Pd2Pb2SeS (P21)

Pd2Pb2SeS was derived from PdSnS (Pca21) by replacing Sn by Pb, then making a 4 + 4 superlattice of S and Se (100) planes (on the ordered crystal's own axes).

How was it computed?
We optimised the atoms and lattice with plane-wave r2SCAN in VASP, keeping the symmetry. For comparison we relaxed it with PBEsol (VASP) and the machine-learned potential MACE-MPA-0.

Computing times, on virtual CPUs of a shared Intel Xeon server
Method | k-points | One run
r2SCAN (VASP) | 5×5×3 | not given
r2SCAN (GPAW) | 5×5×3 | 17 min on 8 CPUs
PBEsol (VASP) | 5×5×3 | not given
rMS-RPBEl (VASP) | 5×5×3 | not given
MACE-MPA-0 | n/a | under 1 s on 1 CPU
One run is the wall time to compute the 24-atom cell from scratch, at fixed geometry with those k-points, plus any analysis of its bands, orbitals and charges, which differs between methods.

The formation energy's elemental references include the S8 molecule. The density of states is a broadened average over interpolated bands, and can be 20% or more from the value at the Fermi level itself.

Where are the atoms?
Monoclinic, P21 (No. 4), with a = 6.269 Å, b = 6.448 Å, c = 12.839 Å, β = 90.0°
Se 2a (0.129, 0.363, 0.8125), 2a (0.869, 0.363, 0.0641)
S 2a (0.131, 0.364, 0.3141), 2a (0.130, 0.865, 0.4376)
Pd 2a (0.777, 0.496, 0.2465), 2a (0.228, 0.002, 0.2651), 2a (0.231, 0.497, 0.9942), 2a (0.221, 0.502, 0.4873)
Pb 2a (0.361, 0.619, 0.1911), 2a (0.640, 0.124, 0.3192), 2a (0.364, 0.121, 0.0688), 2a (0.357, 0.123, 0.5598)

What does the calculation predict?
Property | r2SCAN | PBEsol | MACE-MPA-0
Formation energy (eV/atom) | −0.420 | −0.368 | −0.323
Volume per atom (Å³) | 21.62 | 20.93 | 22.34
Bulk modulus (GPa) | n/a | n/a | 59
Density of states within 0.4 eV of E_F (states/eV per atom) | 0.28 | 0.31 | n/a

It has no band gap in r2SCAN.

What is known of its stability?
At 0 K, MACE-MPA-0 finds no imaginary vibration at the zone centre.